Relaxed structures: FeCo6Pt7

Biaxial strain was applied to FeCo6Pt7 in the (001) plane. Positive strain is tensile. Indices refer to the conventional cell of the ordered crystal (C2/m). On the tetragonal axes of the simpler crystal in which Fe and Co aren't told apart, (001) is of the type {111}. The atoms and the rest of the lattice relaxed, so that the only stress is the imposed one.

FeCo6Pt7 (C2/m), +1% biaxial strain in the (001) plane, spin-polarized, relaxed in PBEsol (VASP):
{"group": "C2/m", "cell": {"a": 8.334, "b": 3.799, "c": 11.754, "beta": 98.85}, "sites": [["Co", "4i", 0.0725, 0.5, 0.8555], ["Co", "4i", 0.1434, 0, 0.7134], ["Co", "4i", 0.2139, 0.5, 0.5719], ["Fe", "2a", 0, 0, 0], ["Pt", "2c", 0, 0, 0.5], ["Pt", "4i", 0.0717, 0.5, 0.3578], ["Pt", "4i", 0.1421, 0, 0.2147], ["Pt", "4i", 0.2144, 0.5, 0.072]]}

FeCo6Pt7 (C2/m), +2% biaxial strain in the (001) plane, spin-polarized, relaxed in PBEsol (VASP):
{"group": "C2/m", "cell": {"a": 8.416, "b": 3.836, "c": 11.644, "beta": 98.57}, "sites": [["Co", "4i", 0.0728, 0.5, 0.8556], ["Co", "4i", 0.1436, 0, 0.7134], ["Co", "4i", 0.2138, 0.5, 0.5719], ["Fe", "2a", 0, 0, 0], ["Pt", "2c", 0, 0, 0.5], ["Pt", "4i", 0.0717, 0.5, 0.3577], ["Pt", "4i", 0.1419, 0, 0.2147], ["Pt", "4i", 0.2144, 0.5, 0.072]]}

FeCo6Pt7 (C2/m), +3% biaxial strain in the (001) plane, spin-polarized, relaxed in PBEsol (VASP):
{"group": "C2/m", "cell": {"a": 8.499, "b": 3.874, "c": 11.533, "beta": 98.22}, "sites": [["Co", "4i", 0.0731, 0.5, 0.8556], ["Co", "4i", 0.1437, 0, 0.7134], ["Co", "4i", 0.2138, 0.5, 0.5719], ["Fe", "2a", 0, 0, 0], ["Pt", "2c", 0, 0, 0.5], ["Pt", "4i", 0.0718, 0.5, 0.3577], ["Pt", "4i", 0.1417, 0, 0.2146], ["Pt", "4i", 0.2145, 0.5, 0.072]]}

FeCo6Pt7 (C2/m), +3% biaxial strain in the (001) plane, other dimensions held, spin-polarized, relaxed in PBEsol (VASP):
{"group": "C2/m", "cell": {"a": 8.499, "b": 3.874, "c": 11.876, "beta": 99.35}, "sites": [["Co", "4i", 0.0732, 0.5, 0.855], ["Co", "4i", 0.1437, 0, 0.7134], ["Co", "4i", 0.2138, 0.5, 0.572], ["Fe", "2a", 0, 0, 0], ["Pt", "2c", 0, 0, 0.5], ["Pt", "4i", 0.0718, 0.5, 0.3578], ["Pt", "4i", 0.1418, 0, 0.2147], ["Pt", "4i", 0.2142, 0.5, 0.0719]]}
